Cd2Cl3Br (P3m1)

Cd2Cl3Br was derived from Mg2Cl3Br (P3m1; itself made from MgCl2 by substitution) by replacing Mg by Cd.

How was it computed?
We optimised the atoms and lattice with plane-wave PBE+D3(BJ) in our DFT code, keeping the symmetry. We then ran the hybrid HSE06@PBE (GPAW) on the result. For comparison we relaxed it with the machine-learned potential PET-MAD-S 1.6+D3(BJ).

The formation energy's elemental references include the Br2 molecule.

Where are the atoms?
Trigonal, P3m1 (No. 156), with a = 3.892 Å, c = 11.902 Å
Cd 1b (1/3, 2/3, 0.0095), 1b (1/3, 2/3, 0.4956)
Cl 1c (2/3, 1/3, 0.1298), 1a (0, 0, 0.3764), 1c (2/3, 1/3, 0.6155)
Br 1a (0, 0, 0.8732)

What does the calculation predict?
Property | PBE+D3(BJ) | HSE06@PBE | PET-MAD-S 1.6+D3(BJ)
Band gap (eV) | 2.88 | 4.00 | n/a
Formation energy (eV/atom) | −1.172 | n/a | −1.372
Volume per atom (Å³) | 26.03 | n/a | 25.65
Bulk modulus (GPa) | 20 | n/a | 23
Harmonic-mean electron mass (m_e) | 0.347 | n/a | n/a

In PBE+D3(BJ) the gap is direct; the valence edge is mainly Br p; the conduction edge is mainly Cd s and Cl s. Local-orbital LDA in the program SIESTA disagrees on the volume per atom, giving 23.67 Å³.

What is known of its stability?
At 0 K, PBE+D3(BJ) finds a vibration that is very soft or unstable, though local-orbital LDA in the program SIESTA finds no imaginary vibration at the zone centre.

Computing times, on virtual CPUs of a shared Intel Xeon (Granite Rapids) server
Method | k-points | One run
PBE+D3(BJ) (our DFT code) | 7×7×2 | not given
GLLB-SC (GPAW) | 7×7×2 | 86 s on 1 CPU
HSE06@PBE (GPAW) | 4×4×1 | 67 s on 1 CPU
PET-MAD-S 1.6+D3(BJ) | n/a | under 1 s on 1 CPU
One run is the wall time to compute the 6-atom cell from scratch, at fixed geometry with those k-points, plus any analysis of its bands, orbitals and charges, which differs between methods.